Crystal record: InSbNP (P3m1)

InSbNP was modelled from InGaNP (P3m1; itself made from InN by substitution) by replacing Ga by Sb.

The geometry is from PBE (VASP, 520 eV cutoff) under symmetry constraints. Single-point runs followed with r2SCAN (VASP). Values from the machine-learned potential PET-OMAD-S follow a separate relaxation.

Computing times, on virtual CPUs of a shared server
Method | k-points | One run
PBE (VASP) | 12×12×7 | 3 min on 1 CPU
r2SCAN (VASP) | 12×12×7 | 7.4 min on 2 CPUs
PET-OMAD-S | n/a | under 1 s on 1 CPU
One run is the wall time to compute the 4-atom cell from scratch, at fixed geometry with those k-points, plus any analysis of its bands, orbitals and charges, which differs between methods.

An atom moved by 0.9 Å as the cell relaxed, so its bonds may not be those that it was built with. The cell's proportions changed by 48% as it relaxed. A machine-learned potential finds that this structure, once disturbed, distorts and gains at least 18 meV per atom. The formation energy's elemental references include orthorhombic P.

The crystal is trigonal (P3m1). Its primitive cell in extended XYZ format, in Å:
4
Lattice="3.6469 0 0 -1.8234 3.1583 0 0 0 8.8405" pbc="T T T"
N 1.823 1.053 4.054
P 0 0 7.331
Sb 1.823 1.053 8.801
In 0 0 4.213

Band gap (eV): PBE gives 0.47, r2SCAN gives 0.80
Formation energy (eV/atom): PBE gives 0.316, PET-OMAD-S gives 0.306
Volume per atom (Å³): PBE gives 25.46, PET-OMAD-S gives 22.37
Harmonic-mean electron mass (m_e): r2SCAN gives 0.115
Harmonic-mean hole mass (m_e): r2SCAN gives 1.31

In PBE the gap is indirect; the valence edge is mainly N p; the conduction edge is mainly In s and N s. Local-orbital PBEsol+D3(BJ) in the program SIESTA has no result, as it relaxes the crystal to another structure.

At 0 K, PBE finds no imaginary vibration at the zone centre, though local-orbital PBEsol in the program CP2K finds it unstable against strain. In PBE it is unstable against its elements.